Computed properties of Ta3Ru2Al3 (Pmm2)

Ta3Ru2Al3 was derived from Ti3Ru2Al3 (Pmm2; itself made from Ti3Al5 by substitution) by replacing Ti by Ta.

How was it computed?
VASP relaxed the cell in PBE, with PBE PAW potentials (Al, Ru_pv, Ta_pv), a 450 eV cutoff, Gaussian smearing of 0.1 eV. A copy was also relaxed with the machine-learned potential PET-OMat-S and revTPSS (VASP).

Computing times, on virtual CPUs of a shared server
Method | k-points | One run
PBE (VASP) | 11×8×4 | 90 s on 2 CPUs
revTPSS (VASP) | 11×8×4 | 2.3 min on 16 CPUs
PET-OMat-S | n/a | under 1 s on 1 CPU
One run is the wall time to compute the 8-atom cell from scratch, at fixed geometry with those k-points, plus any analysis of its bands, orbitals and charges, which differs between methods.

The density of states is a broadened average over interpolated bands, and can be 20% or more from the value at the Fermi level itself.

Where are the atoms?
{"space_group": "Pmm2 (No. 25)", "abc_angstrom": [3.193, 4.479, 8.869], "angles": [90, 90, 90], "sites": [["Al", "1b", 0, 0.5, 0.2493], ["Al", "1c", 0.5, 0, 0.237], ["Al", "1c", 0.5, 0, 0.7578], ["Ta", "1a", 0, 0, 0.498], ["Ta", "1d", 0.5, 0.5, 0.99], ["Ta", "1d", 0.5, 0.5, 0.5027], ["Ru", "1b", 0, 0.5, 0.7592], ["Ru", "1a", 0, 0, 0.006]]}

What does the calculation predict?
Method | Formation energy (eV/atom) | Volume per atom (Å³) | Density of states at E_F (states/eV per atom)
PBE | −0.324 | 15.86 | 0.56
PET-OMat-S | −0.328 | 15.84 | n/a
revTPSS | n/a | 15.45 | 0.55

It has no band gap in PBE, and the states at the Fermi level are mainly Ta d and Ru d.

What is known of its stability?
At 0 K, PET-OMat-S finds it unstable, with imaginary vibration at the zone centre (down to 52i cm⁻¹).